Relaxed structures: GeSiN2O

The amount of B in GeSiN2O was varied, by putting it in place of one Si atom in cells of 30 and 20 atoms. In each cell the atoms and the lattice relaxed.

B substituting for Si in GeSiN2O (P21), 16.7% B, spin-polarized, relaxed in PBEsol (Quantum ESPRESSO):
30
Lattice="5.325 4.9463 -0.029 2.3973 -4.9438 -4.7817 -2.9282 4.9494 -4.7614" pbc="T T T"
O 0.249 1.14 -8.453
N 3.423 3.171 -8.093
Ge 3.868 6.281 -8.045
N 3.634 0.693 -6.4
Ge 3.267 3.81 -6.385
N 3.655 5.583 -6.371
Ge 3.352 -1.094 -6.331
O 1.631 3.425 -5.862
O 1.737 -1.526 -5.755
N 4.592 -1.857 -5.169
N 4.467 3.003 -5.237
N -0.917 3.038 -5.127
Si 4.253 1.311 -4.915
Si -1.071 6.336 -4.868
Si 4.22 6.293 -4.901
Si 0.579 -1.138 -4.67
B 5.913 -1.109 -4.682
Si 0.569 3.811 -4.69
N 5.692 0.434 -4.456
N 0.373 0.557 -4.429
N 0.368 5.498 -4.434
O 3.187 0.987 -3.715
O 3.166 5.945 -3.704
Ge 1.502 6.352 -3.289
N 1.011 -1.845 -3.156
Ge 1.524 1.343 -3.238
N 1.149 3.123 -3.208
N 1.248 0.675 -1.562
Ge 0.785 -1.105 -1.486
O 4.483 3.507 -0.943

B substituting for Si in GeSiN2O (P21), 25% B, spin-polarized, relaxed in PBEsol (Quantum ESPRESSO):
20
Lattice="2.9086 -0.0042 4.7327 -5.2931 4.9213 0.0235 -5.3011 -4.9299 0.0373" pbc="T T T"
Si -7.111 -1.152 0.134
B -1.801 -1.109 0.12
N -2.019 0.429 0.358
N -7.293 0.539 0.352
O -4.497 -3.841 1.127
O -4.506 0.982 1.134
N -1.354 -1.781 1.482
Ge -0.895 1.325 1.513
Ge -6.182 1.372 1.531
N -6.64 -1.839 1.638
Ge -1.47 -1.129 3.191
N -1.164 0.647 3.18
N -6.459 0.683 3.212
Ge -6.897 -1.106 3.297
O -3.079 -1.58 3.763
O -3.225 3.492 3.829
N -5.668 -1.936 4.398
N -0.217 -1.86 4.364
Si -0.553 1.298 4.651
Si -5.829 1.369 4.668
